Relaxed structures: Tl2SnMg2Te4

In Tl2SnMg2Te4, every Tl atom was replaced by Li, Na, K or Rb. Each began in the structure of Tl2SnMg2Te4, and the atoms and the lattice relaxed within its symmetry.

Tl2SnMg2Te4 (C2/m), relaxed in MS1 (VASP):
{"group": "C2/m", "cell": {"a": 16.836, "b": 4.528, "c": 8.431, "beta": 109.17}, "sites": [["Mg", "4i", 0.1716, 0.5, 0.9792], ["Sn", "2a", 0, 0, 0], ["Te", "4i", 0.0123, 0.5, 0.7422], ["Te", "4i", 0.2051, 0, 0.1897], ["Tl", "4i", 0.115, 0, 0.5452]]}

Tl2SnMg2Te4 (C2/m), relaxed in HSE06 (our DFT code):
{"group": "C2/m", "cell": {"a": 16.905, "b": 4.533, "c": 8.451, "beta": 109.06}, "sites": [["Mg", "4i", 0.1721, 0.5, 0.9781], ["Sn", "2a", 0, 0, 0], ["Te", "4i", 0.014, 0.5, 0.7442], ["Te", "4i", 0.2044, 0, 0.1869], ["Tl", "4i", 0.1168, 0, 0.5436]]}

Li2SnMg2Te4 (C2/m), relaxed in PBEsol (our DFT code):
{"group": "C2/m", "cell": {"a": 16.112, "b": 4.359, "c": 8.605, "beta": 118.96}, "sites": [["Li", "4i", 0.1358, 0, 0.7564], ["Mg", "4i", 0.1621, 0.5, 0.371], ["Sn", "2a", 0, 0, 0], ["Te", "4i", 0.0289, 0.5, 0.763], ["Te", "4i", 0.2294, 0, 0.2513]]}

Na2SnMg2Te4 (C2/m), unstable to distortion according to a learned potential, relaxed in PBEsol (our DFT code):
{"group": "C2/m", "cell": {"a": 16.511, "b": 4.443, "c": 8.37, "beta": 115.11}, "sites": [["Mg", "4i", 0.1703, 0.5, 0.9793], ["Na", "4i", 0.1165, 0, 0.5534], ["Sn", "2a", 0, 0, 0], ["Te", "4i", 0.0009, 0.5, 0.2713], ["Te", "4i", 0.2189, 0, 0.208]]}

Na2SnMg2Te4 (C2/m), unstable to distortion according to a learned potential, relaxed in HSE06 (our DFT code):
{"group": "C2/m", "cell": {"a": 16.985, "b": 4.478, "c": 8.689, "beta": 118.2}, "sites": [["Mg", "4i", 0.1699, 0.5, 0.9734], ["Na", "4i", 0.1173, 0, 0.5462], ["Sn", "2a", 0, 0, 0], ["Te", "4i", 0.0052, 0.5, 0.2678], ["Te", "4i", 0.2221, 0, 0.1984]]}

K2SnMg2Te4 (C2/m), relaxed in PBEsol (our DFT code):
{"group": "C2/m", "cell": {"a": 16.703, "b": 4.548, "c": 8.439, "beta": 109.05}, "sites": [["K", "4i", 0.1236, 0, 0.5447], ["Mg", "4i", 0.1699, 0.5, 0.9813], ["Sn", "2a", 0, 0, 0], ["Te", "4i", 0.0141, 0.5, 0.7452], ["Te", "4i", 0.207, 0, 0.1907]]}

K2SnMg2Te4 (C2/m), relaxed in MS1 (VASP):
{"group": "C2/m", "cell": {"a": 17.032, "b": 4.601, "c": 8.622, "beta": 109.32}, "sites": [["K", "4i", 0.1228, 0, 0.5396], ["Mg", "4i", 0.1704, 0.5, 0.9813], ["Sn", "2a", 0, 0, 0], ["Te", "4i", 0.0162, 0.5, 0.7509], ["Te", "4i", 0.2071, 0, 0.1849]]}

K2SnMg2Te4 (C2/m), relaxed in HSE06 (our DFT code):
{"group": "C2/m", "cell": {"a": 17.024, "b": 4.585, "c": 8.581, "beta": 109.39}, "sites": [["K", "4i", 0.1222, 0, 0.5407], ["Mg", "4i", 0.1711, 0.5, 0.9806], ["Sn", "2a", 0, 0, 0], ["Te", "4i", 0.0166, 0.5, 0.7508], ["Te", "4i", 0.2071, 0, 0.1855]]}

Rb2SnMg2Te4 (C2/m), relaxed in MS1 (VASP):
{"group": "C2/m", "cell": {"a": 17.219, "b": 4.648, "c": 8.829, "beta": 108.79}, "sites": [["Mg", "4i", 0.1704, 0.5, 0.9797], ["Rb", "4i", 0.1248, 0, 0.5405], ["Sn", "2a", 0, 0, 0], ["Te", "4i", 0.0176, 0.5, 0.759], ["Te", "4i", 0.2047, 0, 0.1753]]}

K2SnMg2Te4 (C2/m), held on the lattice of Tl2SnMg2Te4, relaxed in r2SCAN (our DFT code):
{"group": "C2/m", "cell": {"a": 16.917, "b": 4.535, "c": 8.458, "beta": 109.32}, "sites": [["K", "4i", 0.1233, 0, 0.5403], ["Mg", "4i", 0.1712, 0.5, 0.9815], ["Sn", "2a", 0, 0, 0], ["Te", "4i", 0.0169, 0.5, 0.7469], ["Te", "4i", 0.2083, 0, 0.1914]]}

K2SnMg2Te4 (C2/m), held on the lattice of Tl2SnMg2Te4, relaxed in PBEsol (our DFT code):
{"group": "C2/m", "cell": {"a": 16.473, "b": 4.486, "c": 8.229, "beta": 109.3}, "sites": [["K", "4i", 0.1251, 0, 0.5476], ["Mg", "4i", 0.1696, 0.5, 0.9825], ["Sn", "2a", 0, 0, 0], ["Te", "4i", 0.0125, 0.5, 0.7399], ["Te", "4i", 0.2085, 0, 0.1982]]}

K2SnMg2Te4 (C2/m), held on the lattice of Tl2SnMg2Te4, relaxed in MS1 (VASP):
{"group": "C2/m", "cell": {"a": 16.84, "b": 4.528, "c": 8.431, "beta": 109.14}, "sites": [["K", "4i", 0.1243, 0, 0.5416], ["Mg", "4i", 0.1701, 0.5, 0.9816], ["Sn", "2a", 0, 0, 0], ["Te", "4i", 0.0156, 0.5, 0.7461], ["Te", "4i", 0.2078, 0, 0.1911]]}

K2SnMg2Te4 (C2/m), held on the lattice of Tl2SnMg2Te4, relaxed in HSE06 (our DFT code):
{"group": "C2/m", "cell": {"a": 16.906, "b": 4.533, "c": 8.451, "beta": 109.06}, "sites": [["K", "4i", 0.1232, 0, 0.5412], ["Mg", "4i", 0.1709, 0.5, 0.9808], ["Sn", "2a", 0, 0, 0], ["Te", "4i", 0.0168, 0.5, 0.7478], ["Te", "4i", 0.2073, 0, 0.1898]]}
